Computed properties of SrAl3Ga (Cmmm)

SrAl3Ga was derived from SrAl4 (I4/mmm) by replacing 25% of the Al by Ga in an ordered pattern, then rearranging the Ga and Al atoms into a pattern of space group Cmmm.

How was it computed?
The geometry is from PBE (VASP, 450 eV cutoff) under symmetry constraints. Values from the machine-learned potential PET-OMat-S follow a separate relaxation.

Computing times, on virtual CPUs of a shared server
Method | k-points | One run
PBE (VASP) | 6×5×6 | 2.9 min on 1 CPU
PET-OMat-S | n/a | under 1 s on 1 CPU
One run is the wall time to compute the 10-atom cell from scratch, at fixed geometry with those k-points, plus any analysis of its bands, orbitals and charges, which differs between methods.

The density of states is a broadened average over interpolated bands, and can be 20% or more from the value at the Fermi level itself.

Where are the atoms?
data_SrAl3Ga
_symmetry_space_group_name_H-M 'Cmmm'
_symmetry_Int_Tables_number 65
_cell_length_a 6.26
_cell_length_b 11.183
_cell_length_c 6.274
_cell_angle_alpha 90
_cell_angle_beta 90
_cell_angle_gamma 90
loop_
_atom_site_label
_atom_site_fract_x
_atom_site_fract_y
_atom_site_fract_z
Al1 0.25 0.25 0.2459
Ga1 0 0.3851 0
Al2 0 0.117 0.5
Sr1 0 0 0
Sr2 0 0.5 0.5

What does the calculation predict?
Property | Method and value
Formation energy (eV/atom) | PBE gives −0.300, PET-OMat-S gives −0.300
Volume per atom (Å³) | PBE gives 21.96, PET-OMat-S gives 21.91
Bulk modulus (GPa) | PET-OMat-S gives 53
Density of states within 0.4 eV of E_F (states/eV per atom) | PBE gives 0.30

It has no band gap in PBE.

What is known of its stability?
At 0 K, PET-OMat-S finds no imaginary vibration in a supercell of 80 atoms.